Relaxed structures: GaAs

In GaAs, one Ga atom in 16 was replaced by Zn or In. All runs used one cell of 32 atoms, in which the atoms and the lattice relaxed.

GaAs (Pa-3), relaxed in r2SCAN+rVV10:
{"group": "Pa-3", "cell": {"a": 6.931}, "sites": [["As", "8c", 0.1427, 0.6427, 0.8573], ["Ga", "8c", 0.1566, 0.1566, 0.1566]]}

Zn substituting for Ga in GaAs (Pa-3), 1 in 16, relaxed in r2SCAN (doubtful: the k-mesh, or the interpolation on it, may be too coarse):
{"group": "R3", "cell": {"a": 9.853, "c": 23.94}, "sites": [["As", "3a", 0, 0, 0.1791], ["As", "3a", 0, 0, 0.3192], ["As", "3a", 0, 0, 0.6795], ["As", "3a", 0, 0, 0.8206], ["As", "9b", 0.0205, 0.76, 0.4404], ["As", "9b", 0.0249, 0.7626, 0.9405], ["As", "9b", 0.0941, 0.4059, 0.2262], ["As", "9b", 0.0952, 0.4074, 0.727], ["Ga", "3a", 0, 0, 0.4211], ["Ga", "3a", 0, 0, 0.5781], ["Ga", "3a", 0, 0, 0.9221], ["Ga", "9b", 0.0438, 0.7744, 0.1931], ["Ga", "9b", 0.0461, 0.7731, 0.6932], ["Ga", "9b", 0.1025, 0.3949, 0.9749], ["Ga", "9b", 0.1063, 0.3949, 0.4725], ["Zn", "3a", 0, 0, 0.0769]]}

Zn substituting for Ga in GaAs (Pa-3), 1 in 16, relaxed in PBEsol (doubtful: the k-mesh, or the interpolation on it, may be too coarse):
{"group": "R3", "cell": {"a": 9.803, "c": 23.823}, "sites": [["As", "3a", 0, 0, 0.1797], ["As", "3a", 0, 0, 0.3178], ["As", "3a", 0, 0, 0.6807], ["As", "3a", 0, 0, 0.8196], ["As", "9b", 0.0176, 0.7587, 0.44], ["As", "9b", 0.0223, 0.7612, 0.9401], ["As", "9b", 0.0923, 0.4075, 0.2266], ["As", "9b", 0.0946, 0.4099, 0.7275], ["Ga", "3a", 0, 0, 0.4208], ["Ga", "3a", 0, 0, 0.5781], ["Ga", "3a", 0, 0, 0.9221], ["Ga", "9b", 0.0444, 0.7746, 0.1931], ["Ga", "9b", 0.0464, 0.7732, 0.6933], ["Ga", "9b", 0.1024, 0.3949, 0.975], ["Ga", "9b", 0.1063, 0.3948, 0.4725], ["Zn", "3a", 0, 0, 0.0768]]}

Zn substituting for Ga in GaAs (Pa-3), 1 in 16, relaxed in r2SCAN+rVV10 (doubtful: the k-mesh, or the interpolation on it, may be too coarse):
{"group": "R3", "cell": {"a": 9.808, "c": 23.842}, "sites": [["As", "3a", 0, 0, 0.179], ["As", "3a", 0, 0, 0.3192], ["As", "3a", 0, 0, 0.6796], ["As", "3a", 0, 0, 0.8206], ["As", "9b", 0.0202, 0.7598, 0.4403], ["As", "9b", 0.0247, 0.7624, 0.9405], ["As", "9b", 0.0939, 0.406, 0.2262], ["As", "9b", 0.0951, 0.4077, 0.7271], ["Ga", "3a", 0, 0, 0.4213], ["Ga", "3a", 0, 0, 0.5779], ["Ga", "3a", 0, 0, 0.9224], ["Ga", "9b", 0.0431, 0.774, 0.193], ["Ga", "9b", 0.0455, 0.7728, 0.6931], ["Ga", "9b", 0.1021, 0.3954, 0.975], ["Ga", "9b", 0.1059, 0.3953, 0.4726], ["Zn", "3a", 0, 0, 0.0767]]}

In substituting for Ga in GaAs (Pa-3), 1 in 16, relaxed in r2SCAN:
{"group": "R3", "cell": {"a": 9.903, "c": 24.17}, "sites": [["As", "3a", 0, 0, 0.1834], ["As", "3a", 0, 0, 0.3217], ["As", "3a", 0, 0, 0.6783], ["As", "3a", 0, 0, 0.8222], ["As", "9b", 0.0196, 0.7585, 0.4405], ["As", "9b", 0.0259, 0.7633, 0.9411], ["As", "9b", 0.0833, 0.3904, 0.7252], ["As", "9b", 0.0959, 0.4056, 0.2257], ["Ga", "3a", 0, 0, 0.4218], ["Ga", "3a", 0, 0, 0.5783], ["Ga", "3a", 0, 0, 0.9221], ["Ga", "9b", 0.0416, 0.772, 0.6926], ["Ga", "9b", 0.0432, 0.7723, 0.1935], ["Ga", "9b", 0.1049, 0.3984, 0.9728], ["Ga", "9b", 0.1104, 0.3948, 0.4741], ["In", "3a", 0, 0, 0.0759]]}

In substituting for Ga in GaAs (Pa-3), 1 in 16, relaxed in PBEsol:
{"group": "R3", "cell": {"a": 9.854, "c": 24.046}, "sites": [["As", "3a", 0, 0, 0.185], ["As", "3a", 0, 0, 0.3206], ["As", "3a", 0, 0, 0.6797], ["As", "3a", 0, 0, 0.8211], ["As", "9b", 0.0158, 0.7569, 0.44], ["As", "9b", 0.023, 0.7619, 0.9406], ["As", "9b", 0.0818, 0.3915, 0.7255], ["As", "9b", 0.0944, 0.4074, 0.226], ["Ga", "3a", 0, 0, 0.4216], ["Ga", "3a", 0, 0, 0.5788], ["Ga", "3a", 0, 0, 0.922], ["Ga", "9b", 0.0418, 0.7718, 0.6926], ["Ga", "9b", 0.0438, 0.7724, 0.1935], ["Ga", "9b", 0.1051, 0.3981, 0.9726], ["Ga", "9b", 0.1114, 0.3943, 0.474], ["In", "3a", 0, 0, 0.0765]]}

In substituting for Ga in GaAs (Pa-3), 1 in 16, relaxed in r2SCAN+rVV10:
{"group": "R3", "cell": {"a": 9.858, "c": 24.069}, "sites": [["As", "3a", 0, 0, 0.1835], ["As", "3a", 0, 0, 0.3218], ["As", "3a", 0, 0, 0.6784], ["As", "3a", 0, 0, 0.8221], ["As", "9b", 0.0193, 0.7584, 0.4405], ["As", "9b", 0.0257, 0.7632, 0.941], ["As", "9b", 0.0831, 0.3904, 0.7252], ["As", "9b", 0.0958, 0.4057, 0.2257], ["Ga", "3a", 0, 0, 0.4221], ["Ga", "3a", 0, 0, 0.5781], ["Ga", "3a", 0, 0, 0.9223], ["Ga", "9b", 0.0408, 0.7715, 0.6925], ["Ga", "9b", 0.0424, 0.7719, 0.1934], ["Ga", "9b", 0.1046, 0.3988, 0.9729], ["Ga", "9b", 0.1101, 0.3951, 0.4742], ["In", "3a", 0, 0, 0.0756]]}

In substituting for Ga in GaAs (Pa-3), 1 in 16, relaxed in HSE06:
{"group": "R3", "cell": {"a": 9.902, "c": 24.194}, "sites": [["As", "3a", 0, 0, 0.1843], ["As", "3a", 0, 0, 0.3213], ["As", "3a", 0, 0, 0.6791], ["As", "3a", 0, 0, 0.8216], ["As", "9b", 0.0181, 0.7579, 0.4403], ["As", "9b", 0.0244, 0.7626, 0.9408], ["As", "9b", 0.0828, 0.3918, 0.7253], ["As", "9b", 0.0948, 0.4065, 0.2258], ["Ga", "3a", 0, 0, 0.4213], ["Ga", "3a", 0, 0, 0.5789], ["Ga", "3a", 0, 0, 0.9214], ["Ga", "9b", 0.0427, 0.7722, 0.6928], ["Ga", "9b", 0.0444, 0.7726, 0.1936], ["Ga", "9b", 0.1055, 0.3978, 0.9726], ["Ga", "9b", 0.1109, 0.3943, 0.4739], ["In", "3a", 0, 0, 0.0769]]}

In substituting for Ga in GaAs (Pa-3), 1 in 16, relaxed in HISS:
{"group": "R3", "cell": {"a": 9.829, "c": 24.07}, "sites": [["As", "3a", 0, 0, 0.1834], ["As", "3a", 0, 0, 0.3219], ["As", "3a", 0, 0, 0.6784], ["As", "3a", 0, 0, 0.8219], ["As", "9b", 0.0192, 0.7581, 0.4405], ["As", "9b", 0.025, 0.7627, 0.941], ["As", "9b", 0.0832, 0.3914, 0.7252], ["As", "9b", 0.0952, 0.4058, 0.2257], ["Ga", "3a", 0, 0, 0.4213], ["Ga", "3a", 0, 0, 0.579], ["Ga", "3a", 0, 0, 0.9212], ["Ga", "9b", 0.0428, 0.7724, 0.6928], ["Ga", "9b", 0.0441, 0.7725, 0.1936], ["Ga", "9b", 0.1053, 0.3979, 0.9727], ["Ga", "9b", 0.1104, 0.3944, 0.4739], ["In", "3a", 0, 0, 0.0769]]}
